Relaxed structures: In2Ga3As5

The amount of Bi in In2Ga3As5 was varied, by putting it in place of one As atom (site 3 of 5) in cells of 30 and 10 atoms. In each cell the atoms and the lattice relaxed.

Bi substituting for As (site 3 of 5) in In2Ga3As5 (R3m), 6.67% Bi, relaxed in PBEsol (VASP):
30
Lattice="-6.2258 -3.5945 0.0004 6.2262 -3.5952 -0.0002 2.0744 1.1977 17.0494" pbc="T T T"
As 0 -4.804 0.918
As -2.065 -1.192 0.929
As 2.066 -1.193 0.917
Ga 0 -4.798 3.366
Ga -2.072 -1.196 3.374
Ga 2.071 -1.197 3.366
As -4.135 -2.387 4.128
As 0 -2.417 4.129
As 4.133 -2.386 4.128
In 0 -2.566 6.754
In -4.007 -2.313 6.753
In 4.005 -2.312 6.754
Bi -0.001 -0.001 7.824
As -2.076 -3.594 7.867
As 2.075 -3.596 7.867
Ga -2.076 -3.595 10.337
Ga 2.075 -3.596 10.337
Ga 0 0 10.482
As -0.002 -4.774 11.142
As -2.09 -1.207 11.142
As 2.091 -1.209 11.141
Ga -0.003 -4.772 13.602
Ga -2.089 -1.206 13.603
Ga 2.092 -1.212 13.602
As -4.162 -2.403 14.348
As 0 -2.384 14.369
As 4.161 -2.403 14.368
In -4.155 -2.399 16.975
In 0 -2.392 17.006
In 4.154 -2.399 17.006

Bi substituting for As (site 3 of 5) in In2Ga3As5 (R3m), 20% Bi, relaxed in PBEsol (VASP):
10
Lattice="2.087 3.6148 0 -2.087 3.6148 0 0 -2.4098 17.6127" pbc="T T T"
As 0 2.41 0.895
Ga 0 2.41 3.344
As 0 4.82 4.085
In 0 4.82 6.695
Bi 0 0 8.189
Ga 0 0 10.974
As 0 2.41 11.683
Ga 0 2.41 14.167
As 0 4.82 14.895
In 0 4.82 17.538
